Relaxed structures: FeSbO4

A uniaxial stress strained FeSbO4 along [010]. Positive strain is tensile. Indices refer to the conventional cell of the ordered crystal (Cmmm). The atoms and the rest of the lattice relaxed, so that the only stress is the imposed one.

FeSbO4 (Cmmm), -1.2% uniaxial strain along [010], spin-polarized, relaxed in r2SCAN:
{"group": "Cmmm", "cell": {"a": 6.45, "b": 6.615, "c": 3.097}, "sites": [["Fe", "2c", 0, 0.5, 0.5], ["O", "4g", 0.1965, 0.5, 0], ["O", "4j", 0, 0.1936, 0.5], ["Sb", "2a", 0, 0, 0]]}

FeSbO4 (Cmmm), -1.2% uniaxial strain along [010], spin-polarized, relaxed in PBEsol:
{"group": "Cmmm", "cell": {"a": 6.448, "b": 6.603, "c": 3.107}, "sites": [["Fe", "2c", 0, 0.5, 0.5], ["O", "4g", 0.1939, 0.5, 0], ["O", "4j", 0, 0.1959, 0.5], ["Sb", "2a", 0, 0, 0]]}

FeSbO4 (Cmmm), +1.2% uniaxial strain along [010], spin-polarized, relaxed in r2SCAN:
{"group": "Cmmm", "cell": {"a": 6.457, "b": 6.775, "c": 3.072}, "sites": [["Fe", "2c", 0, 0.5, 0.5], ["O", "4g", 0.1958, 0.5, 0], ["O", "4j", 0, 0.1918, 0.5], ["Sb", "2a", 0, 0, 0]]}

FeSbO4 (Cmmm), +1.2% uniaxial strain along [010], spin-polarized, relaxed in PBEsol:
{"group": "Cmmm", "cell": {"a": 6.46, "b": 6.763, "c": 3.079}, "sites": [["Fe", "2c", 0, 0.5, 0.5], ["O", "4g", 0.1934, 0.5, 0], ["O", "4j", 0, 0.194, 0.5], ["Sb", "2a", 0, 0, 0]]}

FeSbO4 (Cmmm), +2.4% uniaxial strain along [010], spin-polarized, relaxed in r2SCAN:
{"group": "Cmmm", "cell": {"a": 6.46, "b": 6.856, "c": 3.061}, "sites": [["Fe", "2c", 0, 0.5, 0.5], ["O", "4g", 0.1955, 0.5, 0], ["O", "4j", 0, 0.1907, 0.5], ["Sb", "2a", 0, 0, 0]]}

FeSbO4 (Cmmm), +2.4% uniaxial strain along [010], spin-polarized, relaxed in PBEsol:
{"group": "Cmmm", "cell": {"a": 6.465, "b": 6.843, "c": 3.067}, "sites": [["Fe", "2c", 0, 0.5, 0.5], ["O", "4g", 0.1931, 0.5, 0], ["O", "4j", 0, 0.1929, 0.5], ["Sb", "2a", 0, 0, 0]]}

FeSbO4 (Cmmm), +2.4% uniaxial strain along [010], other dimensions held, spin-polarized, relaxed in r2SCAN:
{"group": "Cmmm", "cell": {"a": 6.455, "b": 6.856, "c": 3.084}, "sites": [["Fe", "2c", 0, 0.5, 0.5], ["O", "4g", 0.1951, 0.5, 0], ["O", "4j", 0, 0.1903, 0.5], ["Sb", "2a", 0, 0, 0]]}

FeSbO4 (Cmmm), +2.4% uniaxial strain along [010], other dimensions held, spin-polarized, relaxed in PBEsol:
{"group": "Cmmm", "cell": {"a": 6.454, "b": 6.843, "c": 3.092}, "sites": [["Fe", "2c", 0, 0.5, 0.5], ["O", "4g", 0.1925, 0.5, 0], ["O", "4j", 0, 0.1925, 0.5], ["Sb", "2a", 0, 0, 0]]}
